Crystal record: TaAgGa (P4/nmm)

TaAgGa was derived from VAgGa (P4/nmm) by replacing V by Ta.

r2SCAN: meta-GGA DFT (our DFT code), gave the structure
HSE06: hybrid DFT (our DFT code), relaxed for itself

Computing times, on virtual CPUs of a shared Intel Xeon server
Method | k-points | One run
r2SCAN (our DFT code) | 11×11×4 | 68 s on 1 CPU
r2SCAN+SOC (our DFT code) | 11×11×4 | 3.2 min on 16 CPUs
HSE06 (our DFT code) | 9×9×3 | 41 s on 4 CPUs
One run is the wall time to compute the 6-atom cell from scratch, at fixed geometry with those k-points, plus any analysis of its bands, orbitals and charges, which differs between methods.

The plasma energy is the unscreened one, from the bands' slopes on the Fermi surface, which was sampled on a fine grid of its own, and not on the k-mesh. It is not the plasmon's energy, which is shifted by transitions between bands. Among metals that have been measured, Drude fits to optical data mostly come within 10% of such values for simple and noble metals. They are up to about 40% lower for transition metals and their compounds, and lower still for strongly correlated ones. The mean over directions is a root mean square, and can be far from the value in any one direction: here the values in the basal plane and along c differ by a factor of up to 2.5. Spin-orbit coupling can matter with Ta: in tests on metals with 5d elements, it lowered the plasma energy by 5% typically and 17% at most. The product ρλ of resistivity and mean free path follows from the Fermi surface alone, which was sampled on a fine grid of its own, and not on the k-mesh. It assumes one mean free path λ for all electrons, and gives neither ρ nor λ by itself. The smaller it is, the less resistivity a thin film's or wire's surfaces add. As a guide to real films it is rough: among metals that have been measured, fits to resistivity against thickness match it for some, and are larger for most, at times tenfold. The mean over directions is a harmonic one, and can be far from the value in any one direction: here the values in the basal plane and along c differ by a factor of up to 4.9. Spin-orbit coupling can matter with Ta: in tests on W and Pt, it raised ρλ by 10 to 25%. HSE06 tends to make a metal's bands too wide and its moments too large, so a GGA is often nearer to measurement.

The crystal is tetragonal (P4/nmm). Its primitive cell in POSCAR format:
TaAgGa
1.0
3.3878 0 0
0 3.3878 0
0 0 8.9442
Ta Ga Ag
2 2 2
Direct
0.5 0 0.0755
0 0.5 0.9245
0.5 0 0.7587
0 0.5 0.2413
0.5 0 0.406
0 0.5 0.594

At 0 K, PBEsol in our DFT code finds an imaginary vibration in a supercell of 192 atoms, which may only come from too few k-points, though PBEsol in the program VASP finds no imaginary vibration at the zone centre.

Property | r2SCAN | HSE06
Formation energy (eV/atom) | 0.013 | −0.032
Volume per atom (Å³) | 17.11 | 17.30
Drude plasma energy (mean over directions), in eV | 4.37 | n/a
Resistivity times mean free path, ρλ (mean over directions), in 10⁻¹⁶ Ω m² | 13.7 | n/a

It has no band gap in r2SCAN. It has none in HSE06 either.